Fe10SnGe (C2/m)

This crystal was derived from Fe5Sn (Cmmm) by replacing 50% of the Sn by Pb in an ordered pattern, then replacing Pb by Ge.

Structure relaxed by r2SCAN in the program VASP. Relaxed separately: PBEsol (VASP) and the machine-learned potential SevenNet-l3i5.

Computing times, on virtual CPUs of a shared Intel Xeon server
Method | k-points | One run
r2SCAN (VASP) | 7×6×6 | not given
r2SCAN (GPAW) | 7×6×6 | 10 min on 8 CPUs
PBEsol (VASP) | 7×6×6 | not given
SevenNet-l3i5 | n/a | 1.1 s on 1 CPU
PBEsol+DMFT (w2dynamics) | 8×6×6 | not given
One run is the wall time to compute the 12-atom cell from scratch, at fixed geometry with those k-points, plus any analysis of its bands, orbitals and charges, which differs between methods. DMFT's k-points and times are for primitive cells, which can have fewer atoms, and one run covers its bands and all the iterations of its loop.

r2SCAN tends to overstate a metal's moments. The density of states is a broadened average over interpolated bands, and can be 20% or more from the value at the Fermi level itself. The spins were started parallel, and another order may lie lower.

Formation energy (eV/atom): r2SCAN gives 0.000, PBEsol gives −0.033, SevenNet-l3i5 gives −0.053
Spin moment per atom (μB): r2SCAN gives 2.16, PBEsol gives 1.70
Volume per atom (Å³): r2SCAN gives 12.59, PBEsol gives 11.71, SevenNet-l3i5 gives 12.47
Bulk modulus (GPa): SevenNet-l3i5 gives 128
Density of states within 0.4 eV of E_F (states/eV per atom): r2SCAN gives 0.59, PBEsol gives 0.86

It has no band gap in r2SCAN, and the states at the Fermi level are mainly Fe d. Dynamical mean-field theory (PBEsol+DMFT in w2dynamics; U = 6.6 eV and J = 0.82 eV on Fe d) describes the paramagnet at 600 K. Such results depend on U and J. The paramagnet is a bad metal, in which d electrons of Fe scatter too strongly to form quasiparticles, so it has no mass enhancement. It has unscreened d moments of up to 2.3 μB.

At 0 K, SevenNet-l3i5 finds no imaginary vibration in a supercell of 24 atoms.

The crystal is monoclinic (C2/m). Its primitive cell in extended XYZ format, in Å:
12
Lattice="2.0724 -4.3346 0 4.1569 0.0056 4.1897 -4.1569 -0.0056 4.1897" pbc="T T T"
Fe 0 0 0
Fe 0 0 4.19
Fe -2.08 -1.507 4.236
Fe 2.077 -1.502 4.143
Fe -0.004 -2.833 4.236
Fe 4.153 -2.827 4.143
Fe 2.123 -2.834 2.095
Fe 2.019 -2.812 6.285
Fe -0.051 -1.501 6.285
Fe 0.054 -1.523 2.095
Ge 2.078 0.003 2.095
Sn -2.078 -0.003 2.095